Relaxed structures: Cs2NaUCl6

In Cs2NaUCl6, one Cl atom in 18 was replaced by Br or I. All runs used one cell of 30 atoms, in which the atoms and the lattice relaxed.

Cs2NaUCl6 (started in Fm-3m), spin-polarized, relaxed in LDA+U:
{"group": "I4/mmm", "cell": {"a": 7.515, "c": 10.634}, "sites": [["Cl", "4e", 0, 0, 0.2464], ["Cl", "8h", 0.2468, 0.2468, 0], ["Cs", "4d", 0, 0.5, 0.25], ["Na", "2a", 0, 0, 0], ["U", "2b", 0, 0, 0.5]]}

Br substituting for Cl in Cs2NaUCl6 (Fm-3m), 1 in 18, spin-polarized, relaxed in PBEsol:
{"group": "Fmm2", "cell": {"a": 10.841, "b": 32.515, "c": 10.96}, "sites": [["Br", "4a", 0, 0, 0.0871], ["Cl", "4a", 0, 0, 0.5831], ["Cl", "8c", 0, 0.0832, 0.8252], ["Cl", "8c", 0, 0.0839, 0.3416], ["Cl", "8c", 0, 0.1653, 0.0857], ["Cl", "8c", 0, 0.1685, 0.5809], ["Cl", "8c", 0, 0.2499, 0.3321], ["Cl", "8d", 0.2487, 0, 0.8333], ["Cl", "16e", 0.2494, 0.1668, 0.333], ["Cs", "8b", 0.25, 0.25, 0.0834], ["Cs", "16e", 0.2486, 0.0843, 0.5825], ["Na", "4a", 0, 0, 0.3419], ["Na", "8c", 0, 0.1666, 0.8332], ["U", "4a", 0, 0, 0.8277], ["U", "8c", 0, 0.1668, 0.3336]]}

Br substituting for Cl in Cs2NaUCl6 (Fm-3m), 1 in 18, spin-polarized, relaxed in r2SCAN (doubtful: the cells may be in different spin or electronic states, so their differences needn't come from the stated change):
{"group": "Fmm2", "cell": {"a": 10.96, "b": 32.87, "c": 11.074}, "sites": [["Br", "4a", 0, 0, 0.0879], ["Cl", "4a", 0, 0, 0.582], ["Cl", "8c", 0, 0.0835, 0.8265], ["Cl", "8c", 0, 0.0836, 0.3397], ["Cl", "8c", 0, 0.1658, 0.0846], ["Cl", "8c", 0, 0.1681, 0.582], ["Cl", "8c", 0, 0.2497, 0.8327], ["Cl", "8d", 0.2497, 0, 0.8332], ["Cl", "16e", 0.2497, 0.1669, 0.8332], ["Cs", "8b", 0.25, 0.25, 0.0833], ["Cs", "16e", 0.2486, 0.0843, 0.5826], ["Na", "4a", 0, 0, 0.3417], ["Na", "8c", 0, 0.1666, 0.8332], ["U", "4a", 0, 0, 0.8278], ["U", "8c", 0, 0.1669, 0.3335]]}

Br substituting for Cl in Cs2NaUCl6 (Fm-3m), 1 in 18, spin-polarized, relaxed in HSE06:
{"group": "Fmm2", "cell": {"a": 11.049, "b": 33.147, "c": 11.176}, "sites": [["Br", "4a", 0, 0, 0.0863], ["Cl", "4a", 0, 0, 0.5838], ["Cl", "8c", 0, 0.0829, 0.8254], ["Cl", "8c", 0, 0.0842, 0.3416], ["Cl", "8c", 0, 0.1653, 0.0868], ["Cl", "8c", 0, 0.1685, 0.5799], ["Cl", "8c", 0, 0.2497, 0.3319], ["Cl", "8d", 0.2478, 0, 0.8331], ["Cl", "16e", 0.2486, 0.1668, 0.3332], ["Cs", "8b", 0.25, 0.25, 0.0834], ["Cs", "16e", 0.2485, 0.0842, 0.5824], ["Na", "4a", 0, 0, 0.342], ["Na", "8c", 0, 0.1666, 0.833], ["U", "4a", 0, 0, 0.8277], ["U", "8c", 0, 0.1669, 0.3336]]}
